Crystal record: NbFeSe2 (P21/c)

The starting structure is a calculated one from the Alexandria database (agm003619114).

How was it computed?
Our DFT code relaxed the cell in r2SCAN+D3(BJ), with our DFT code's soft PAW datasets, plane waves to 500 eV, Gaussian smearing of 0.1 eV. That geometry also served for the hybrid HSE06+D3(BJ) (our DFT code). A copy was also relaxed with rVV10 (our DFT code).

Computing times, on virtual CPUs of a shared AMD EPYC server
Method | k-points | One run
r2SCAN+D3(BJ) (our DFT code) | 5×6×5 | 1.9 min on 4 CPUs
r2SCAN+D3(BJ) (VASP) | 5×6×5 | not given
rVV10 (our DFT code) | 5×6×5 | 2.5 min on 2 CPUs
r2SCAN (our DFT code) | 5×6×5 | 1.8 min on 4 CPUs
HSE06+D3(BJ) (our DFT code) | 5×6×5 | 2.5 min on 16 CPUs
PBEsol+DMFT (w2dynamics) | 6×6×6 | not given
One run is the wall time to compute the 16-atom cell from scratch, at fixed geometry with those k-points, plus any analysis of its bands, orbitals and charges, which differs between methods. DMFT's k-points and times are for primitive cells, which can have fewer atoms, and one run covers its bands and all the iterations of its loop.

r2SCAN+D3(BJ) tends to overstate a metal's moments. HSE06+D3(BJ) tends to make a metal's bands too wide and its moments too large, so a GGA is often nearer to measurement. Bulk NbFeSe2 was computed with parallel spins. At its relaxed geometry under rVV10, the lower of two antiparallel starts ends about 80 meV per magnetic atom higher, and no other order was tried. That test may not hold for r2SCAN+D3(BJ), which finds much larger moments.

What does the calculation predict?
Property | Method and value
Formation energy (eV/atom) | r2SCAN+D3(BJ) gives −0.630, rVV10 gives −0.497
Spin moment per atom (μB) | r2SCAN+D3(BJ) gives 0.50, HSE06+D3(BJ) gives 0.49, rVV10 gives 0.45
Volume per atom (Å³) | r2SCAN+D3(BJ) gives 20.10, rVV10 gives 20.39
Bulk modulus (GPa) | rVV10 gives 45

It has no band gap in r2SCAN+D3(BJ), and the states at the Fermi level are mainly Nb d and Fe d. It has none in HSE06+D3(BJ) either. Dynamical mean-field theory (PBEsol+DMFT in w2dynamics; U = 6.6 eV and J = 0.82 eV on Fe d; U = 3 eV and J = 0.48 eV on Nb d; a static U of 3 eV on Se p) describes the paramagnet at 600 K. Such results depend on U and J, and some true Mott insulators stay metals. The paramagnet is a metal whose quasiparticles are damped, so its mass enhancement is rough. It has a mass enhancement of 3.2 and unscreened d moments of up to 1.6 μB.

What is known of its stability?
At 0 K, rVV10 finds no imaginary vibration at the zone centre.

Where are the atoms?
{"space_group": "P21/c (No. 14)", "abc_angstrom": [7.528, 6.127, 7.92], "angles": [90, 118.29, 90], "sites": [["Fe", "4e", 0.125, 0.1374, 0.0671], ["Se", "4e", 0.2235, 0.7489, 0.1503], ["Se", "4e", 0.3104, 0.2632, 0.3986], ["Nb", "4e", 0.03, 0.9672, 0.3292]]}